Computed properties of Mn2ZnAu3 (Cmmm)

Mn2ZnAu3 was derived from Mn2PdAu3 (Cmmm) by replacing Pd by Zn.

Structure relaxed by PBEsol in the program VASP. Also run on that structure: r2SCAN (VASP) and MGGAC (VASP).

Computing times, on virtual CPUs of a shared Intel Xeon server
Method | k-points | One run
PBEsol (VASP) | 8×8×4 | not given
r2SCAN (VASP) | 8×8×4 | not given
MGGAC (VASP) | 8×8×4 | not given
PBEsol+DMFT (w2dynamics) | 12×8×8 | 7 min on 8 CPUs
One run is the wall time to compute the 12-atom cell from scratch, at fixed geometry with those k-points, plus any analysis of its bands, orbitals and charges, which differs between methods. DMFT's k-points and times are for primitive cells, which can have fewer atoms, and one run covers its bands and all the iterations of its loop.

The cell's proportions changed by 57% as it relaxed. The formation energy's elemental references include antiferromagnetic fcc Mn. MGGAC is a meta-GGA whose exchange comes from a model hole and depends on the kinetic energy density alone. The density of states is a broadened average over interpolated bands, and can be 20% or more from the value at the Fermi level itself. Bulk Mn2ZnAu3 was computed with one antiparallel order, which can lower its symmetry. At its relaxed geometry under PBEsol, the parallel order ends about 85 meV per magnetic atom higher, and no other order was tried.

Property | Method and value
Formation energy (eV/atom) | PBEsol gives −0.050
Volume per atom (Å³) | PBEsol gives 15.46
Density of states within 0.4 eV of E_F (states/eV per atom) | PBEsol gives 0.53, r2SCAN gives 0.39, MGGAC gives 0.38

It has no band gap in PBEsol. The machine-learned potential PET-OMat-S has no result, as it relaxes the crystal to another structure. Dynamical mean-field theory (PBEsol+DMFT in w2dynamics; U = 6 eV and J = 0.76 eV on Mn d) describes the paramagnet at 600 K. Such results depend on U and J. The paramagnet is a metal whose carriers scatter strongly off the large moments of Mn, so no mass enhancement is given. It has unscreened d moments of up to 3.8 μB.

The crystal is orthorhombic (Cmmm). Its 12-atom cell in JSON:
{"lattice_angstrom": [[-4.6086, 0.0, 0.0], [-2.3043, 6.9264, 0.0], [0.0, 0.0, -5.8103]], "species": ["Mn", "Mn", "Mn", "Mn", "Zn", "Zn", "Au", "Au", "Au", "Au", "Au", "Au"], "fractional": [[0.6727, 0.6545, 0.0], [0.3273, 0.3455, 0.0], [0.6727, 0.6545, 0.5], [0.3273, 0.3455, 0.5], [0.0, 0.0, 0.0], [0.0, 0.0, 0.5], [0.5, 0.0, 0.75], [0.8383, 0.3234, 0.75], [0.1617, 0.6766, 0.75], [0.5, 0.0, 0.25], [0.8383, 0.3234, 0.25], [0.1617, 0.6766, 0.25]]}